Relaxed structures: MoWPt4

Biaxial strain was applied to MoWPt4 in the (100) plane. Positive strain is tensile. Indices refer to the conventional cell of the ordered crystal (C2/m). The atoms and the rest of the lattice relaxed, so that the only stress is the imposed one.

MoWPt4 (C2/m), -1.6% biaxial strain in the (100) plane, relaxed in r2SCAN (VASP):
{"group": "C2/m", "cell": {"a": 4.87, "b": 8.18, "c": 4.753, "beta": 109.57}, "sites": [["Mo", "2a", 0, 0, 0], ["Pt", "4g", 0, 0.3363, 0], ["Pt", "4h", 0, 0.1641, 0.5], ["W", "2d", 0, 0.5, 0.5]]}

MoWPt4 (C2/m), -1.6% biaxial strain in the (100) plane, relaxed in PBEsol (VASP):
{"group": "C2/m", "cell": {"a": 4.838, "b": 8.13, "c": 4.725, "beta": 109.53}, "sites": [["Mo", "2a", 0, 0, 0], ["Pt", "4g", 0, 0.3362, 0], ["Pt", "4h", 0, 0.1641, 0.5], ["W", "2d", 0, 0.5, 0.5]]}

MoWPt4 (C2/m), -0.8% biaxial strain in the (100) plane, relaxed in r2SCAN (VASP):
{"group": "C2/m", "cell": {"a": 4.85, "b": 8.247, "c": 4.791, "beta": 109.79}, "sites": [["Mo", "2a", 0, 0, 0], ["Pt", "4g", 0, 0.3366, 0], ["Pt", "4h", 0, 0.1638, 0.5], ["W", "2d", 0, 0.5, 0.5]]}

MoWPt4 (C2/m), -0.8% biaxial strain in the (100) plane, relaxed in PBEsol (VASP):
{"group": "C2/m", "cell": {"a": 4.82, "b": 8.196, "c": 4.763, "beta": 109.78}, "sites": [["Mo", "2a", 0, 0, 0], ["Pt", "4g", 0, 0.3365, 0], ["Pt", "4h", 0, 0.1638, 0.5], ["W", "2d", 0, 0.5, 0.5]]}

MoWPt4 (C2/m), +0.8% biaxial strain in the (100) plane, relaxed in r2SCAN (VASP):
{"group": "C2/m", "cell": {"a": 4.812, "b": 8.38, "c": 4.869, "beta": 110.24}, "sites": [["Mo", "2a", 0, 0, 0], ["Pt", "4g", 0, 0.3373, 0], ["Pt", "4h", 0, 0.1631, 0.5], ["W", "2d", 0, 0.5, 0.5]]}

MoWPt4 (C2/m), +0.8% biaxial strain in the (100) plane, relaxed in PBEsol (VASP):
{"group": "C2/m", "cell": {"a": 4.784, "b": 8.329, "c": 4.84, "beta": 110.24}, "sites": [["Mo", "2a", 0, 0, 0], ["Pt", "4g", 0, 0.3371, 0], ["Pt", "4h", 0, 0.1633, 0.5], ["W", "2d", 0, 0.5, 0.5]]}

MoWPt4 (C2/m), +1.6% biaxial strain in the (100) plane, relaxed in r2SCAN (VASP):
{"group": "C2/m", "cell": {"a": 4.793, "b": 8.447, "c": 4.907, "beta": 110.46}, "sites": [["Mo", "2a", 0, 0, 0], ["Pt", "4g", 0, 0.3377, 0], ["Pt", "4h", 0, 0.1628, 0.5], ["W", "2d", 0, 0.5, 0.5]]}

MoWPt4 (C2/m), +1.6% biaxial strain in the (100) plane, relaxed in PBEsol (VASP):
{"group": "C2/m", "cell": {"a": 4.766, "b": 8.395, "c": 4.878, "beta": 110.46}, "sites": [["Mo", "2a", 0, 0, 0], ["Pt", "4g", 0, 0.3375, 0], ["Pt", "4h", 0, 0.1629, 0.5], ["W", "2d", 0, 0.5, 0.5]]}

MoWPt4 (C2/m), +1.6% biaxial strain in the (100) plane, other dimensions held, relaxed in r2SCAN (VASP):
{"group": "C2/m", "cell": {"a": 4.84, "b": 8.447, "c": 4.907, "beta": 110.32}, "sites": [["Mo", "2a", 0, 0, 0], ["Pt", "4g", 0, 0.3377, 0], ["Pt", "4h", 0, 0.1628, 0.5], ["W", "2d", 0, 0.5, 0.5]]}

MoWPt4 (C2/m), +1.6% biaxial strain in the (100) plane, other dimensions held, relaxed in PBEsol (VASP):
{"group": "C2/m", "cell": {"a": 4.812, "b": 8.395, "c": 4.878, "beta": 110.32}, "sites": [["Mo", "2a", 0, 0, 0], ["Pt", "4g", 0, 0.3375, 0], ["Pt", "4h", 0, 0.163, 0.5], ["W", "2d", 0, 0.5, 0.5]]}
